Relaxed structures: In3AsSb2

One point defect at a time was put into In3AsSb2: Sb-on-In antisite (next to 4 Sb); Sb vacancy (site 1 of 2). The perfect cell has 24 atoms. Its lattice was held, and the atoms relaxed.

A neutral Sb-on-In antisite (next to 4 Sb) in In3AsSb2 (P3m1), 24-atom cell, relaxed in PBEsol (VASP):
{"group": "P3m1", "cell": {"a": 9.024, "c": 11.057}, "sites": [["As", "1c", "2/3", "1/3", 0.9153], ["As", "3d", 0.1654, 0.3307, 0.9202], ["In", "1a", 0, 0, 0.9895], ["In", "1c", "2/3", "1/3", 0.6781], ["In", "3d", 0.1646, 0.3292, 0.6823], ["In", "3d", 0.3306, 0.1653, 0.3362], ["In", "3d", 0.5, 0.0001, 0.9804], ["Sb", "1a", 0, 0, 0.2439], ["Sb", "1b", "1/3", "2/3", 0.3354], ["Sb", "1b", "1/3", "2/3", 0.6035], ["Sb", "3d", 0.3336, 0.1668, 0.589], ["Sb", "3d", 0.5054, 0.0107, 0.2367]]}

A neutral Sb-on-In antisite (next to 4 Sb) in In3AsSb2 (P3m1), 24-atom cell, relaxed in PBE (SIESTA):
{"group": "P3m1", "cell": {"a": 9.204, "c": 11.269}, "sites": [["As", "1b", "1/3", "2/3", 0.9166], ["As", "3d", 0.3351, 0.1675, 0.9194], ["In", "1b", "1/3", "2/3", 0.6792], ["In", "1c", "2/3", "1/3", 0.9875], ["In", "3d", 0.1665, 0.3331, 0.981], ["In", "3d", 0.3371, 0.1686, 0.6815], ["In", "3d", 0.5019, 0.0038, 0.3368], ["Sb", "1a", 0, 0, 0.334], ["Sb", "1a", 0, 0, 0.6005], ["Sb", "1c", "2/3", "1/3", 0.2428], ["Sb", "3d", 0.0006, 0.5003, 0.5897], ["Sb", "3d", 0.1723, 0.3446, 0.238]]}

A neutral Sb vacancy (site 1 of 2) in In3AsSb2 (P3m1), 24-atom cell, relaxed in PBEsol (VASP):
{"group": "P3m1", "cell": {"a": 9.024, "c": 11.057}, "sites": [["As", "1c", "2/3", "1/3", 0.9114], ["As", "3d", 0.1699, 0.3397, 0.9242], ["In", "1a", 0, 0, 0.955], ["In", "1b", "1/3", "2/3", 0.3232], ["In", "1c", "2/3", "1/3", 0.6682], ["In", "3d", 0.1672, 0.3343, 0.6824], ["In", "3d", 0.2766, 0.1383, 0.3259], ["In", "3d", 0.5045, 0.0089, 0.9991], ["Sb", "1b", "1/3", "2/3", 0.5854], ["Sb", "3d", 0.3275, 0.1638, 0.5844], ["Sb", "3d", 0.5065, 0.013, 0.2551]]}

A neutral Sb vacancy (site 1 of 2) in In3AsSb2 (P3m1), 24-atom cell, relaxed in PBE (SIESTA):
{"group": "P3m1", "cell": {"a": 9.204, "c": 11.269}, "sites": [["As", "1a", 0, 0, 0.9123], ["As", "3d", 0.5033, 0.0065, 0.9231], ["In", "1a", 0, 0, 0.6696], ["In", "1b", "1/3", "2/3", 0.9563], ["In", "1c", "2/3", "1/3", 0.3237], ["In", "3d", 0.193, 0.3859, 0.3268], ["In", "3d", 0.3252, 0.1626, 0.9986], ["In", "3d", 0.5005, 0.0011, 0.6816], ["Sb", "1c", "2/3", "1/3", 0.5856], ["Sb", "3d", 0.1693, 0.3385, 0.5856], ["Sb", "3d", 0.3223, 0.1611, 0.2539]]}
